Relaxed structures: Y5PdTe4

The outermost plane of Te on both faces of a (110) film of Y5PdTe4 was replaced by S or Se. The film has 20 atoms in its cell. They relaxed, at the in-plane lattice that an earlier step gave it.

A (110) film of Y5PdTe4, about 13 Å thick (on the ordered crystal's own axes), relaxed in PBEsol:
20
Lattice="7.3704 0.0001 0 -2.494 5.5265 0 0 0 25.0422" pbc="T T F"
Te 0.126 3.383 6.341
Y 1.144 0.516 6.942
Te 3.757 1.695 7.619
Y 2.468 4.44 8.044
Y -1.214 2.778 9.091
Pd 4.824 5.503 9.19
Y 2.297 1.036 10.368
Te 1.162 3.851 10.661
Y 3.791 5.037 11.665
Te 4.802 2.167 11.788
Te 1.321 0.596 13.254
Y -0.162 3.253 13.377
Te 2.467 4.439 14.381
Y 3.827 1.727 14.674
Pd -1.194 2.787 15.852
Y 4.843 5.512 15.951
Y 1.161 3.85 16.998
Te 2.367 1.068 17.423
Y 4.98 2.247 18.101
Te 3.503 4.907 18.701

A (110) film of Y5PdTe4, about 13 Å thick (on the ordered crystal's own axes), relaxed in r2SCAN:
20
Lattice="7.3704 0.0001 0 -2.494 5.5265 0 0 0 25.0422" pbc="T T F"
Te 0.096 3.369 6.167
Y 1.061 0.479 6.798
Te 3.691 1.665 7.518
Y 2.448 4.431 7.937
Y 6.119 2.762 8.98
Pd 4.803 5.494 9.091
Y 2.255 1.018 10.309
Te 1.132 3.837 10.623
Y 3.8 5.041 11.565
Te 4.808 2.17 11.777
Te 1.315 0.594 13.265
Y -0.171 3.249 13.478
Te 2.497 4.453 14.419
Y 3.869 1.746 14.733
Pd -1.174 2.796 15.951
Y 0.004 0.002 16.062
Y 1.182 3.859 17.105
Te 2.433 1.098 17.524
Y 5.062 2.284 18.244
Te 3.534 4.921 18.875

A (110) film of Y5PdTe4, about 13 Å thick (on the ordered crystal's own axes), with S for the outermost Te, relaxed in PBEsol:
20
Lattice="7.3704 0.0001 0 -2.494 5.5265 0 0 0 25.3609" pbc="T T F"
S 0.175 3.405 6.943
Y 1.138 0.514 7.159
Te 3.755 1.694 7.758
Y 2.366 4.394 8.178
Y -1.172 2.797 9.179
Pd 4.799 5.492 9.342
Y 2.292 1.034 10.554
Te 1.161 3.85 10.85
Y 3.803 5.042 11.801
Te 4.815 2.173 11.916
Te 1.308 0.59 13.444
Y -0.174 3.248 13.559
Te 2.469 4.44 14.51
Y 3.832 1.729 14.807
Pd -1.169 2.798 16.019
Y 4.801 5.493 16.182
Y 1.264 3.896 17.183
Te 2.369 1.069 17.603
Y 4.985 2.25 18.202
S 3.455 4.885 18.418

A (110) film of Y5PdTe4, about 13 Å thick (on the ordered crystal's own axes), with S for the outermost Te, relaxed in r2SCAN:
20
Lattice="7.3704 0.0001 0 -2.494 5.5265 0 0 0 25.3609" pbc="T T F"
S 0.128 3.384 6.819
Y 1.052 0.475 7.026
Te 3.699 1.669 7.615
Y 2.352 4.387 8.068
Y -1.221 2.775 9.082
Pd 4.785 5.485 9.253
Y 2.272 1.025 10.484
Te 1.128 3.835 10.807
Y 3.804 5.043 11.694
Te 4.821 2.176 11.928
Te 1.302 0.588 13.433
Y -0.175 3.247 13.667
Te 2.501 4.455 14.554
Y 3.852 1.738 14.877
Pd -1.155 2.805 16.108
Y 4.851 5.515 16.279
Y 1.278 3.903 17.293
Te 2.425 1.094 17.746
Y 5.071 2.288 18.334
S 3.502 4.906 18.542

A (110) film of Y5PdTe4, about 13 Å thick (on the ordered crystal's own axes), with Se for the outermost Te, relaxed in PBEsol:
20
Lattice="7.3704 0.0001 0 -2.494 5.5265 0 0 0 25.3609" pbc="T T F"
Se 0.152 3.395 6.784
Y 1.139 0.514 7.131
Te 3.755 1.694 7.766
Y 2.412 4.414 8.19
Y -1.19 2.789 9.212
Pd 4.809 5.496 9.343
Y 2.292 1.034 10.542
Te 1.162 3.85 10.839
Y 3.8 5.041 11.812
Te 4.808 2.17 11.929
Te 1.315 0.594 13.432
Y -0.17 3.249 13.549
Te 2.467 4.439 14.522
Y 3.831 1.729 14.818
Pd -1.179 2.794 16.018
Y 4.819 5.501 16.149
Y 1.218 3.876 17.171
Te 2.369 1.069 17.594
Y 4.984 2.249 18.23
Se 3.477 4.895 18.577

A (110) film of Y5PdTe4, about 13 Å thick (on the ordered crystal's own axes), with Se for the outermost Te, relaxed in r2SCAN:
20
Lattice="7.3704 0.0001 0 -2.494 5.5265 0 0 0 25.3609" pbc="T T F"
Se 0.112 3.376 6.649
Y 1.055 0.476 6.996
Te 3.696 1.668 7.64
Y 2.396 4.407 8.083
Y -1.234 2.769 9.109
Pd 4.794 5.489 9.25
Y 2.265 1.022 10.477
Te 1.131 3.836 10.798
Y 3.804 5.043 11.705
Te 4.815 2.173 11.931
Te 1.308 0.59 13.43
Y -0.175 3.247 13.656
Te 2.499 4.454 14.563
Y 3.858 1.741 14.884
Pd -1.165 2.8 16.111
Y 4.863 5.521 16.252
Y 1.233 3.882 17.278
Te 2.427 1.095 17.721
Y 5.068 2.287 18.365
Se 3.518 4.914 18.712
